Relaxed structures: Y6As2PTe3

In Y6As2PTe3, one Te atom in 9 (site 2 of 2) was replaced by Cl or Se. All runs used one cell of 36 atoms, in which the atoms and the lattice relaxed.

Y6As2PTe3 (P-1), relaxed in HSE06:
{"group": "P-1", "cell": {"a": 4.156, "b": 8.516, "c": 9.485, "alpha": 104.79, "beta": 102.63, "gamma": 90.05}, "sites": [["As", "2i", 0.3333, 0.6676, 0.6669], ["P", "1a", 0, 0, 0], ["Te", "1c", 0, 0.5, 0], ["Te", "2i", 0.3315, 0.1665, 0.6634], ["Y", "2i", 0.1549, 0.0959, 0.3099], ["Y", "2i", 0.1732, 0.565, 0.3458], ["Y", "2i", 0.4939, 0.7765, 0.9888]]}

Y6As2PTe3 (P-1), relaxed in HISS:
{"group": "P-1", "cell": {"a": 4.157, "b": 8.512, "c": 9.481, "alpha": 104.73, "beta": 102.64, "gamma": 90.06}, "sites": [["As", "2i", 0.3333, 0.6675, 0.6669], ["P", "1a", 0, 0, 0], ["Te", "1c", 0, 0.5, 0], ["Te", "2i", 0.3316, 0.1666, 0.6636], ["Y", "2i", 0.1549, 0.0961, 0.3099], ["Y", "2i", 0.1732, 0.5648, 0.3458], ["Y", "2i", 0.4938, 0.7767, 0.9885]]}

Cl substituting for Te (site 2 of 2) in Y6As2PTe3 (P-1), 1 in 9, relaxed in r2SCAN:
36
Lattice="2.2517 4.1609 -8.2281 7.0185 2.0767 8.2272 9.2669 -6.2326 0.0044" pbc="T T T"
Te 8.023 -0.029 -6.851
As 4.582 2.082 -5.498
Y 7.327 2.085 -4.653
Te 10.376 -2.094 -4.13
Te 10.394 2.081 -4.111
Y 13.45 -2.068 -3.586
Y 4.179 0.007 -3.58
As 6.925 0.006 -2.729
As 6.919 4.16 -2.731
Y 9.665 -4.162 -1.829
Y 9.667 0.004 -1.836
Y 9.655 4.163 -1.836
Te 12.782 -0.018 -1.345
Te 3.515 2.102 -1.348
Y 6.613 -2.081 -0.78
Y 15.893 0.015 -0.805
Y 6.621 2.077 -0.814
P 9.262 -2.075 0.005
P 18.529 0.001 0.008
P 9.259 2.083 0.004
Y 11.878 -2.078 0.788
Y 2.65 0.004 0.79
Y 11.918 2.077 0.791
Cl 15.117 -2.074 1.37
Te 5.774 0.034 1.37
Y 8.872 -4.161 1.841
Y 8.874 0.007 1.842
Y 8.885 4.162 1.824
As 11.622 -4.146 2.731
As 11.624 -0.005 2.733
Y 14.34 0.021 3.622
Y 5.074 2.054 3.611
Te 8.128 2.101 4.092
Y 11.212 -2.081 4.644
As 13.952 -2.081 5.49
Te 10.508 0 6.856

Cl substituting for Te (site 2 of 2) in Y6As2PTe3 (P-1), 1 in 9, relaxed in PBEsol:
36
Lattice="2.2233 4.103 -8.1208 6.9227 2.0479 8.1179 9.1431 -6.1466 0.0021" pbc="T T T"
Te 7.914 -0.024 -6.765
As 4.512 2.053 -5.427
Y 7.23 2.055 -4.603
Te 10.241 -2.063 -4.074
Te 10.254 2.053 -4.06
Y 13.267 -2.038 -3.534
Y 4.121 0.005 -3.528
As 6.837 0.005 -2.694
As 6.834 4.107 -2.703
Y 9.546 -4.105 -1.815
Y 9.548 0.004 -1.822
Y 9.538 4.104 -1.821
Te 12.611 -0.012 -1.332
Te 3.469 2.068 -1.334
Y 6.52 -2.051 -0.767
Y 15.667 0.003 -0.784
Y 6.522 2.057 -0.796
P 9.147 -2.047 0.004
P 18.28 0.001 0.004
P 9.134 2.054 0.001
Y 11.745 -2.049 0.775
Y 2.622 0.002 0.776
Y 11.766 2.05 0.776
Cl 14.903 -2.047 1.347
Te 5.693 0.028 1.346
Y 8.744 -4.102 1.824
Y 8.746 0.006 1.823
Y 8.745 4.104 1.806
As 11.462 -4.09 2.691
As 11.464 -0.004 2.694
Y 5.012 2.039 3.542
Y 14.154 0.009 3.558
Te 8.021 2.067 4.042
Y 11.055 -2.051 4.587
As 13.765 -2.057 5.425
Te 10.372 -0.001 6.768

Cl substituting for Te (site 2 of 2) in Y6As2PTe3 (P-1), 1 in 9, relaxed in HSE06:
36
Lattice="2.2493 4.1463 -8.2027 6.9936 2.0689 8.1967 9.2382 -6.2081 0.0006" pbc="T T T"
Te 8 -0.026 -6.833
As 4.573 2.075 -5.482
Y 7.312 2.078 -4.642
Te 10.347 -2.084 -4.121
Te 10.366 2.075 -4.102
Y 13.407 -2.057 -3.581
Y 4.165 0.008 -3.57
As 6.904 0.008 -2.722
As 6.899 4.143 -2.723
Y 9.637 -4.145 -1.825
Y 9.64 0.005 -1.833
Y 9.629 4.148 -1.833
Te 12.745 -0.015 -1.347
Te 3.507 2.094 -1.347
Y 6.594 -2.073 -0.777
Y 15.848 0.02 -0.809
Y 6.604 2.069 -0.81
P 9.231 -2.065 0
P 18.472 0.003 -0.001
P 9.231 2.076 0
Y 11.836 -2.07 0.774
Y 2.639 0.004 0.782
Y 11.879 2.071 0.779
Cl 15.075 -2.066 1.357
Te 5.753 0.032 1.363
Y 8.841 -4.144 1.829
Y 8.844 0.007 1.829
Y 8.859 4.148 1.812
As 11.586 -4.129 2.715
As 11.588 -0.004 2.717
Y 14.298 0.025 3.606
Y 5.06 2.043 3.6
Te 8.103 2.093 4.075
Y 11.172 -2.072 4.624
As 13.907 -2.071 5.465
Te 10.475 0 6.829

Se substituting for Te (site 2 of 2) in Y6As2PTe3 (P-1), 1 in 9, relaxed in r2SCAN:
36
Lattice="2.2205 4.1651 -8.2142 7.0266 2.0794 8.2424 9.2463 -6.2433 0.0316" pbc="T T T"
Te 7.985 -0.001 -6.822
As 4.528 2.084 -5.476
Y 7.288 2.085 -4.618
Te 10.354 -2.079 -4.071
Te 10.353 2.085 -4.075
Y 4.175 -0.003 -3.565
Y 13.416 -2.073 -3.537
As 6.909 -0.001 -2.713
As 6.907 4.188 -2.734
Y 9.637 -4.171 -1.802
Y 9.633 0.008 -1.805
Y 9.627 4.162 -1.801
Te 3.483 2.082 -1.36
Te 12.727 0.004 -1.329
Y 6.605 -2.084 -0.775
Y 15.813 -0.06 -0.686
Y 6.567 2.148 -0.73
P 9.28 -2.081 0.036
P 9.232 2.084 0.036
P 18.48 -0.001 0.07
Y 11.986 -2.08 0.843
Y 2.649 -0.008 0.8
Y 11.894 2.088 0.83
Se 15.026 -2.081 1.422
Te 5.768 0.002 1.379
Y 8.86 -4.157 1.874
Y 8.861 -0.002 1.871
Y 8.772 4.163 1.86
As 11.597 -4.16 2.764
As 11.6 -0.002 2.766
Y 5.102 2.14 3.528
Y 14.347 -0.065 3.572
Te 8.137 2.078 4.14
Y 11.199 -2.081 4.676
As 13.934 -2.105 5.547
Te 10.509 -0.002 6.884

Se substituting for Te (site 2 of 2) in Y6As2PTe3 (P-1), 1 in 9, relaxed in PBEsol:
36
Lattice="2.1924 4.1074 -8.1083 6.9308 2.0511 8.1345 9.1231 -6.1585 0.0288" pbc="T T T"
Te 7.875 0.001 -6.736
As 4.461 2.055 -5.408
Y 7.191 2.057 -4.568
Te 10.219 -2.049 -4.016
Te 10.213 2.056 -4.025
Y 13.235 -2.044 -3.486
Y 4.116 -0.005 -3.515
As 6.82 -0.002 -2.679
As 6.82 4.134 -2.702
Y 9.516 -4.116 -1.787
Y 9.513 0.008 -1.788
Y 9.51 4.105 -1.786
Te 12.558 0.007 -1.316
Te 3.437 2.05 -1.346
Y 6.514 -2.057 -0.761
Y 15.59 -0.061 -0.673
Y 6.469 2.118 -0.72
P 9.162 -2.054 0.035
P 9.107 2.057 0.035
P 18.232 -0.003 0.066
Y 11.842 -2.052 0.825
Y 2.621 -0.007 0.785
Y 11.743 2.059 0.814
Se 14.822 -2.053 1.396
Te 5.687 -0.001 1.356
Y 8.641 4.105 1.844
Y 8.732 -4.101 1.855
Y 8.733 -0.002 1.851
As 11.439 -4.104 2.724
As 11.441 -0.002 2.726
Y 14.16 -0.067 3.517
Y 5.039 2.113 3.47
Te 8.029 2.046 4.087
Y 11.043 -2.053 4.617
As 13.747 -2.08 5.477
Te 10.373 -0.003 6.795

Se substituting for Te (site 2 of 2) in Y6As2PTe3 (P-1), 1 in 9, relaxed in HSE06:
36
Lattice="2.2157 4.1493 -8.1846 7.0011 2.0714 8.2098 9.215 -6.2182 0.0293" pbc="T T T"
Te 7.957 0.002 -6.8
As 4.515 2.077 -5.458
Y 7.267 2.078 -4.605
Te 10.321 -2.069 -4.057
Te 10.319 2.078 -4.063
Y 4.159 -0.002 -3.553
Y 13.369 -2.063 -3.526
As 6.886 -0.001 -2.704
As 6.885 4.173 -2.726
Y 9.607 -4.155 -1.796
Y 9.603 0.009 -1.798
Y 9.599 4.146 -1.795
Te 3.474 2.073 -1.357
Te 12.687 0.007 -1.328
Y 6.586 -2.075 -0.77
Y 15.761 -0.058 -0.683
Y 6.547 2.139 -0.726
P 9.25 -2.072 0.034
P 9.2 2.077 0.034
P 18.417 0 0.065
Y 11.943 -2.071 0.832
Y 2.638 -0.008 0.792
Y 11.852 2.081 0.82
Se 14.974 -2.072 1.413
Te 5.746 0.001 1.371
Y 8.827 -4.14 1.864
Y 8.828 0 1.861
Y 8.742 4.147 1.851
As 11.558 -4.143 2.75
As 11.561 -0.001 2.751
Y 5.088 2.131 3.511
Y 14.302 -0.064 3.553
Te 8.11 2.069 4.124
Y 11.157 -2.072 4.656
As 13.885 -2.097 5.524
Te 10.475 -0.002 6.856

Se substituting for Te (site 2 of 2) in Y6As2PTe3 (P-1), 1 in 9, relaxed in HISS:
36
Lattice="2.2111 4.1503 -8.1812 7.0015 2.0716 8.2103 9.2107 -6.2192 0.0336" pbc="T T T"
Te 7.952 0.001 -6.794
As 4.512 2.077 -5.454
Y 7.261 2.078 -4.599
Te 10.314 -2.07 -4.052
Te 10.313 2.078 -4.057
Y 4.156 -0.002 -3.55
Y 13.362 -2.064 -3.521
As 6.881 -0.001 -2.7
As 6.88 4.173 -2.722
Y 9.6 -4.155 -1.79
Y 9.596 0.009 -1.793
Y 9.59 4.147 -1.79
Te 3.471 2.074 -1.355
Te 12.68 0.006 -1.322
Y 6.582 -2.075 -0.768
Y 15.754 -0.058 -0.679
Y 6.544 2.14 -0.724
P 9.244 -2.073 0.038
P 9.196 2.077 0.038
P 18.409 0.001 0.073
Y 11.936 -2.072 0.839
Y 2.637 -0.008 0.795
Y 11.847 2.082 0.826
Se 14.969 -2.072 1.42
Te 5.745 0.002 1.374
Y 8.826 -4.141 1.866
Y 8.828 -0.001 1.864
Y 8.742 4.148 1.853
As 11.555 -4.143 2.755
As 11.557 -0.001 2.756
Y 5.086 2.131 3.515
Y 14.295 -0.063 3.56
Te 8.107 2.07 4.125
Y 11.155 -2.073 4.659
As 13.881 -2.096 5.528
Te 10.471 -0.002 6.857
